Relaxed structures: Zr3N4

In Zr3N4, every Zr atom was replaced by Ti or Sn. Each began in the structure of Zr3N4, and the atoms and the lattice relaxed within its symmetry.

Zr3N4 (R-3m), relaxed in AM05 (VASP):
{"group": "R-3m", "cell": {"a": 3.417, "c": 24.993}, "sites": [["N", "6c", 0, 0, 0.1322], ["N", "6c", 0, 0, 0.3784], ["Zr", "3a", 0, 0, 0], ["Zr", "6c", 0, 0, 0.2223]]}

Zr3N4 (R-3m), relaxed in BEEF-vdW (VASP):
{"group": "R-3m", "cell": {"a": 3.444, "c": 25.544}, "sites": [["N", "6c", 0, 0, 0.132], ["N", "6c", 0, 0, 0.3781], ["Zr", "3a", 0, 0, 0], ["Zr", "6c", 0, 0, 0.2222]]}

Zr3N4 (R-3m), relaxed in LAK (VASP):
{"group": "R-3m", "cell": {"a": 3.451, "c": 25.761}, "sites": [["N", "6c", 0, 0, 0.1318], ["N", "6c", 0, 0, 0.378], ["Zr", "3a", 0, 0, 0], ["Zr", "6c", 0, 0, 0.2219]]}

Ti3N4 (R-3m), unstable to distortion according to a learned potential, relaxed in BEEF-vdW (VASP):
{"group": "R-3m", "cell": {"a": 3.177, "c": 24.342}, "sites": [["N", "6c", 0, 0, 0.1317], ["N", "6c", 0, 0, 0.3781], ["Ti", "3a", 0, 0, 0], ["Ti", "6c", 0, 0, 0.2236]]}

Ti3N4 (R-3m), unstable to distortion according to a learned potential, relaxed in LAK (VASP):
{"group": "R-3m", "cell": {"a": 3.182, "c": 24.479}, "sites": [["N", "6c", 0, 0, 0.1316], ["N", "6c", 0, 0, 0.3779], ["Ti", "3a", 0, 0, 0], ["Ti", "6c", 0, 0, 0.2235]]}

Ti3N4 (R-3m), unstable to distortion according to a learned potential, relaxed in LDA (SIESTA):
{"group": "R-3m", "cell": {"a": 3.129, "c": 23.611}, "sites": [["N", "6c", 0, 0, 0.1326], ["N", "6c", 0, 0, 0.3787], ["Ti", "3a", 0, 0, 0], ["Ti", "6c", 0, 0, 0.224]]}

Sn3N4 (R-3m), unstable to distortion according to a learned potential, relaxed in PBEsol (our DFT code):
{"group": "R-3m", "cell": {"a": 3.315, "c": 28.619}, "sites": [["N", "6c", 0, 0, 0.1273], ["N", "6c", 0, 0, 0.3749], ["Sn", "3a", 0, 0, 0], ["Sn", "6c", 0, 0, 0.2301]]}

Sn3N4 (R-3m), unstable to distortion according to a learned potential, relaxed in AM05 (VASP):
{"group": "R-3m", "cell": {"a": 3.306, "c": 29.145}, "sites": [["N", "6c", 0, 0, 0.1254], ["N", "6c", 0, 0, 0.3742], ["Sn", "3a", 0, 0, 0], ["Sn", "6c", 0, 0, 0.2321]]}

Sn3N4 (R-3m), unstable to distortion according to a learned potential, relaxed in BEEF-vdW (VASP):
{"group": "R-3m", "cell": {"a": 3.349, "c": 29.891}, "sites": [["N", "6c", 0, 0, 0.1248], ["N", "6c", 0, 0, 0.3737], ["Sn", "3a", 0, 0, 0], ["Sn", "6c", 0, 0, 0.2324]]}

Sn3N4 (R-3m), unstable to distortion according to a learned potential, relaxed in LAK (VASP):
{"group": "R-3m", "cell": {"a": 3.331, "c": 29.509}, "sites": [["N", "6c", 0, 0, 0.1244], ["N", "6c", 0, 0, 0.3737], ["Sn", "3a", 0, 0, 0], ["Sn", "6c", 0, 0, 0.2317]]}

Sn3N4 (R-3m), unstable to distortion according to a learned potential, relaxed in LDA (SIESTA):
{"group": "R-3m", "cell": {"a": 3.33, "c": 28.123}, "sites": [["N", "6c", 0, 0, 0.1293], ["N", "6c", 0, 0, 0.376], ["Sn", "3a", 0, 0, 0], ["Sn", "6c", 0, 0, 0.2288]]}

Ti3N4 (R-3m), held on the lattice of Zr3N4, relaxed in BEEF-vdW (VASP):
{"group": "R-3m", "cell": {"a": 3.445, "c": 25.54}, "sites": [["N", "6c", 0, 0, 0.1323], ["N", "6c", 0, 0, 0.3762], ["Ti", "3a", 0, 0, 0], ["Ti", "6c", 0, 0, 0.2172]]}

Ti3N4 (R-3m), held on the lattice of Zr3N4, relaxed in LAK (VASP):
{"group": "R-3m", "cell": {"a": 3.451, "c": 25.762}, "sites": [["N", "6c", 0, 0, 0.1325], ["N", "6c", 0, 0, 0.3761], ["Ti", "3a", 0, 0, 0], ["Ti", "6c", 0, 0, 0.2173]]}

Ti3N4 (R-3m), held on the lattice of Zr3N4, relaxed in LDA (SIESTA):
{"group": "R-3m", "cell": {"a": 3.405, "c": 24.842}, "sites": [["N", "6c", 0, 0, 0.1322], ["N", "6c", 0, 0, 0.3766], ["Ti", "3a", 0, 0, 0], ["Ti", "6c", 0, 0, 0.2181]]}
